Crystal record: LaTlSSe (P-6m2)

LaTlSSe was derived from YTlSSe (P-6m2) by replacing Y by La.

How was it computed?
Structure relaxed by r2SCAN in our DFT code. Also run on that structure: the hybrid HSE06 (our DFT code). Relaxed separately: PBEsol (our DFT code) and the machine-learned potential SevenNet-l3i5.

Computing times, on virtual CPUs of a shared AMD EPYC server
Method | k-points | One run
r2SCAN (our DFT code) | 7×7×2 | 64 s on 1 CPU
PBEsol (our DFT code) | 7×7×2 | 46 s on 1 CPU
r2SCAN+rVV10 (our DFT code) | 7×7×2 | 45 s on 1 CPU
MS-PBEl (VASP) | 7×7×2 | not given
B1WC (VASP) | 4×4×1 | not given
HSE06 (our DFT code) | 4×4×1 | 61 s on 1 CPU
SevenNet-l3i5 | n/a | under 1 s on 1 CPU
One run is the wall time to compute the 8-atom cell from scratch, at fixed geometry with those k-points, plus any analysis of its bands, orbitals and charges, which differs between methods.

Spin-orbit coupling is left out of the properties listed below, though the crystal holds Tl. The formation energy's elemental references include the S8 molecule.

What does the calculation predict?
Property | r2SCAN | HSE06 | PBEsol | SevenNet-l3i5
Band gap (eV) | 1.98 | 2.34 | 1.55 | n/a
Formation energy (eV/atom) | −1.709 | n/a | −1.444 | −1.489
Volume per atom (Å³) | 30.89 | n/a | 29.40 | 31.14
Mean static permittivity | 22.1 | n/a | 21.8 | n/a
Bulk modulus (GPa) | n/a | n/a | 43 | 37
Harmonic-mean electron mass (m_e) | 1.018 | n/a | 0.997 | n/a
Harmonic-mean hole mass (m_e) | 0.43 | n/a | 0.38 | n/a

In r2SCAN the gap is indirect; the valence edge is mainly Se p and S p. LDA in the program GPAW has no result, as it didn't converge within the allowed steps.

What is known of its stability?
At 0 K, r2SCAN finds no imaginary vibration at the zone centre.

Where are the atoms?
The crystal is hexagonal (P-6m2). Its primitive cell in fractional coordinates:
a, b, c = 4.333, 4.333, 15.197 Å; α, β, γ = 90°, 90°, 120°
S 0.3333 0.6667 0.1434
S 0.3333 0.6667 0.8566
Se 0 0 0.3524
Se 0 0 0.6476
La 0.6667 0.3333 0.2419
La 0.6667 0.3333 0.7581
Tl 0 0 0
Tl 0.3333 0.6667 0.5

La has 3 S at 2.91 and 3 Se at 3.01 Å.